Relaxed structures: Ag4Ga3

In Ag4Ga3, a fraction x of the Ag atoms was replaced by Au. Every composition used one cell of 14 atoms with 8 of these sites, and the atoms and the lattice relaxed.

Ag4Ga3 (Fmm2), relaxed in r2SCAN (VASP) (doubtful: the k-mesh, or the interpolation on it, may be too coarse):
{"group": "Fmm2", "cell": {"a": 3.972, "b": 4.135, "c": 29.417}, "sites": [["Ag", "4a", 0, 0, 0.2882], ["Ag", "4a", 0, 0, 0.7162], ["Ag", "4a", 0, 0, 0.8604], ["Ag", "4a", 0, 0, 0.9992], ["Ga", "4a", 0, 0, 0.1456], ["Ga", "4a", 0, 0, 0.4295], ["Ga", "4a", 0, 0, 0.5729]]}

Ag4Ga3 (Fmm2), relaxed in PBEsol (VASP) (doubtful: the k-mesh, or the interpolation on it, may be too coarse):
{"group": "Fmm2", "cell": {"a": 3.968, "b": 4.091, "c": 28.877}, "sites": [["Ag", "4a", 0, 0, 0.2887], ["Ag", "4a", 0, 0, 0.7171], ["Ag", "4a", 0, 0, 0.8607], ["Ag", "4a", 0, 0, 0.9983], ["Ga", "4a", 0, 0, 0.1465], ["Ga", "4a", 0, 0, 0.4292], ["Ga", "4a", 0, 0, 0.5713]]}

Ag3AuGa3 (Amm2), unstable to distortion according to a learned potential, relaxed in PBEsol (VASP):
{"group": "Amm2", "cell": {"a": 4.075, "b": 4.085, "c": 28.265}, "sites": [["Ag", "2a", 0, 0, 0.1397], ["Ag", "2a", 0, 0, 0.7115], ["Ag", "2b", 0.5, 0, 0.2113], ["Ag", "2b", 0.5, 0, 0.5013], ["Ag", "2b", 0.5, 0, 0.6388], ["Ag", "2b", 0.5, 0, 0.7824], ["Au", "2a", 0, 0, 0.0017], ["Au", "2a", 0, 0, 0.2854], ["Ga", "2a", 0, 0, 0.43], ["Ga", "2a", 0, 0, 0.5701], ["Ga", "2a", 0, 0, 0.8523], ["Ga", "2b", 0.5, 0, 0.0702], ["Ga", "2b", 0.5, 0, 0.353], ["Ga", "2b", 0.5, 0, 0.9284]]}

Ag3Au5Ga6 (Amm2), unstable to distortion according to a learned potential, relaxed in PBEsol (VASP):
{"group": "Amm2", "cell": {"a": 4.128, "b": 4.094, "c": 28.114}, "sites": [["Ag", "2a", 0, 0, 0.2821], ["Ag", "2a", 0, 0, 0.7115], ["Ag", "2b", 0.5, 0, 0.6424], ["Au", "2a", 0, 0, 0.135], ["Au", "2a", 0, 0, 0.992], ["Au", "2b", 0.5, 0, 0.2117], ["Au", "2b", 0.5, 0, 0.5117], ["Au", "2b", 0.5, 0, 0.7858], ["Ga", "2a", 0, 0, 0.4272], ["Ga", "2a", 0, 0, 0.5712], ["Ga", "2a", 0, 0, 0.8507], ["Ga", "2b", 0.5, 0, 0.0718], ["Ga", "2b", 0.5, 0, 0.3532], ["Ga", "2b", 0.5, 0, 0.9297]]}

AgAu3Ga3 (Fmm2), relaxed in r2SCAN (VASP):
{"group": "Fmm2", "cell": {"a": 4.305, "b": 4.308, "c": 26.243}, "sites": [["Ag", "4a", 0, 0, 0.2889], ["Au", "4a", 0, 0, 0.7138], ["Au", "4a", 0, 0, 0.8638], ["Au", "4a", 0, 0, 0.9988], ["Ga", "4a", 0, 0, 0.1464], ["Ga", "4a", 0, 0, 0.4301], ["Ga", "4a", 0, 0, 0.5701]]}

AgAu3Ga3 (Fmm2), relaxed in PBEsol (VASP):
{"group": "Fmm2", "cell": {"a": 4.292, "b": 4.295, "c": 25.77}, "sites": [["Ag", "4a", 0, 0, 0.289], ["Au", "4a", 0, 0, 0.7148], ["Au", "4a", 0, 0, 0.863], ["Au", "4a", 0, 0, 0.9983], ["Ga", "4a", 0, 0, 0.1474], ["Ga", "4a", 0, 0, 0.4294], ["Ga", "4a", 0, 0, 0.5698]]}

Au4Ga3 (Fmm2), relaxed in r2SCAN (VASP):
{"group": "Fmm2", "cell": {"a": 4.213, "b": 4.22, "c": 27.458}, "sites": [["Au", "4a", 0, 0, 0.2889], ["Au", "4a", 0, 0, 0.7138], ["Au", "4a", 0, 0, 0.864], ["Au", "4a", 0, 0, 0.9983], ["Ga", "4a", 0, 0, 0.1478], ["Ga", "4a", 0, 0, 0.4298], ["Ga", "4a", 0, 0, 0.5693]]}

Au4Ga3 (Fmm2), relaxed in PBEsol (VASP):
{"group": "Fmm2", "cell": {"a": 4.185, "b": 4.186, "c": 27.2}, "sites": [["Au", "4a", 0, 0, 0.289], ["Au", "4a", 0, 0, 0.7148], ["Au", "4a", 0, 0, 0.8632], ["Au", "4a", 0, 0, 0.998], ["Ga", "4a", 0, 0, 0.1481], ["Ga", "4a", 0, 0, 0.4295], ["Ga", "4a", 0, 0, 0.5692]]}
